Relaxed structures: Bi3Te2Se

The amount of S in Bi3Te2Se was varied, by putting it in place of one Se atom (3-fold site) in cells of 48 and 24 atoms. In each cell the atoms and the lattice relaxed.

Bi3Te2Se (P3m1), relaxed in PBE+D3 (VASP):
{"group": "P3m1", "cell": {"a": 4.397, "c": 23.55}, "sites": [["Bi", "1a", 0, 0, 0.122], ["Bi", "1a", 0, 0, 0.8616], ["Bi", "1b", "1/3", "2/3", 0.2947], ["Bi", "1b", "1/3", "2/3", 0.5473], ["Bi", "1c", "2/3", "1/3", 0.4755], ["Bi", "1c", "2/3", "1/3", 0.7085], ["Se", "1a", 0, 0, 0.646], ["Se", "1b", "1/3", "2/3", 0.784], ["Te", "1a", 0, 0, 0.3688], ["Te", "1b", "1/3", "2/3", 0.0484], ["Te", "1c", "2/3", "1/3", 0.2085], ["Te", "1c", "2/3", "1/3", 0.9348]]}

S substituting for Se (3-fold site) in Bi3Te2Se (P3m1), 12.5% S, relaxed in PBE+D3(BJ) (Quantum ESPRESSO):
{"group": "P3m1", "cell": {"a": 8.698, "c": 23.231}, "sites": [["Bi", "1a", 0, 0, 0.1207], ["Bi", "1a", 0, 0, 0.8616], ["Bi", "1b", "1/3", "2/3", 0.4782], ["Bi", "1b", "1/3", "2/3", 0.7077], ["Bi", "1c", "2/3", "1/3", 0.2958], ["Bi", "1c", "2/3", "1/3", 0.5495], ["Bi", "3d", 0.0001, 0.5, 0.1208], ["Bi", "3d", 0.1652, 0.3303, 0.5507], ["Bi", "3d", 0.1667, 0.3335, 0.2955], ["Bi", "3d", 0.3277, 0.1638, 0.7067], ["Bi", "3d", 0.3326, 0.1663, 0.476], ["Bi", "3d", 0.5006, 0.0012, 0.8609], ["S", "1a", 0, 0, 0.6487], ["Se", "1c", "2/3", "1/3", 0.7812], ["Se", "3d", 0.0013, 0.5006, 0.6438], ["Se", "3d", 0.1661, 0.3322, 0.7833], ["Te", "1a", 0, 0, 0.3711], ["Te", "1b", "1/3", "2/3", 0.2082], ["Te", "1b", "1/3", "2/3", 0.9355], ["Te", "1c", "2/3", "1/3", 0.0454], ["Te", "3d", 0.0003, 0.5001, 0.3714], ["Te", "3d", 0.1667, 0.3335, 0.0452], ["Te", "3d", 0.3333, 0.1667, 0.2081], ["Te", "3d", 0.3341, 0.167, 0.9363]]}

S substituting for Se (3-fold site) in Bi3Te2Se (P3m1), 12.5% S, relaxed in PBE+D3 (VASP):
{"group": "P3m1", "cell": {"a": 8.789, "c": 23.463}, "sites": [["Bi", "1a", 0, 0, 0.1216], ["Bi", "1a", 0, 0, 0.8616], ["Bi", "1b", "1/3", "2/3", 0.4777], ["Bi", "1b", "1/3", "2/3", 0.7078], ["Bi", "1c", "2/3", "1/3", 0.2952], ["Bi", "1c", "2/3", "1/3", 0.5479], ["Bi", "3d", 0, 0.5, 0.1216], ["Bi", "3d", 0.1657, 0.3314, 0.5488], ["Bi", "3d", 0.1667, 0.3334, 0.295], ["Bi", "3d", 0.3277, 0.1639, 0.7073], ["Bi", "3d", 0.3328, 0.1664, 0.476], ["Bi", "3d", 0.5005, 0.0011, 0.861], ["S", "1a", 0, 0, 0.6509], ["Se", "1c", "2/3", "1/3", 0.7818], ["Se", "3d", 0.0015, 0.5008, 0.6452], ["Se", "3d", 0.166, 0.332, 0.7836], ["Te", "1a", 0, 0, 0.3693], ["Te", "1b", "1/3", "2/3", 0.2084], ["Te", "1b", "1/3", "2/3", 0.9342], ["Te", "1c", "2/3", "1/3", 0.0476], ["Te", "3d", 0, 0.5, 0.3695], ["Te", "3d", 0.1667, 0.3334, 0.0475], ["Te", "3d", 0.3334, 0.1667, 0.2084], ["Te", "3d", 0.3341, 0.167, 0.9349]]}

S substituting for Se (3-fold site) in Bi3Te2Se (P3m1), 25% S, relaxed in PBE+D3(BJ) (Quantum ESPRESSO):
24
Lattice="4.3422 0 0 -2.1711 -3.7604 0 0 0 -46.5541" pbc="T T T"
Te 2.171 -1.253 -45.112
Bi 0 0 -43.37
Se 0 -2.507 -41.541
Bi 2.171 -1.253 -39.775
Se 0 0 -38.281
Bi 0 -2.507 -36.034
Bi 2.171 -1.253 -34.318
Te 0 0 -31.856
Bi 0 -2.507 -30.096
Te 2.171 -1.253 -28.056
Bi 0 0 -26.022
Te 0 -2.507 -24.266
Te 2.171 -1.253 -21.684
Bi 0 0 -19.941
Se 0 -2.507 -18.111
Bi 2.171 -1.253 -16.344
S 0 0 -15.048
Bi 0 -2.507 -12.927
Bi 2.171 -1.253 -11.213
Te 0 0 -8.73
Bi 0 -2.507 -6.97
Te 2.171 -1.253 -4.925
Bi 0 0 -2.894
Te 0 -2.507 -1.137

S substituting for Se (3-fold site) in Bi3Te2Se (P3m1), 25% S, relaxed in PBE+D3 (VASP):
24
Lattice="4.387 0 0 -2.1935 -3.7992 0 0 0 -47.0588" pbc="T T T"
Te 2.193 -1.266 -45.554
Bi 0 0 -43.829
Se 0 -2.533 -41.987
Bi 2.193 -1.266 -40.208
Se 0 0 -38.728
Bi 0 -2.533 -36.387
Bi 2.193 -1.266 -34.692
Te 0 0 -32.162
Bi 0 -2.533 -30.415
Te 2.193 -1.266 -28.375
Bi 0 0 -26.335
Te 0 -2.533 -24.596
Te 2.193 -1.266 -21.882
Bi 0 0 -20.157
Se 0 -2.533 -18.316
Bi 2.193 -1.266 -16.534
S 0 0 -15.25
Bi 0 -2.533 -13.009
Bi 2.193 -1.266 -11.318
Te 0 0 -8.78
Bi 0 -2.533 -7.034
Te 2.193 -1.266 -4.991
Bi 0 0 -2.953
Te 0 -2.533 -1.214
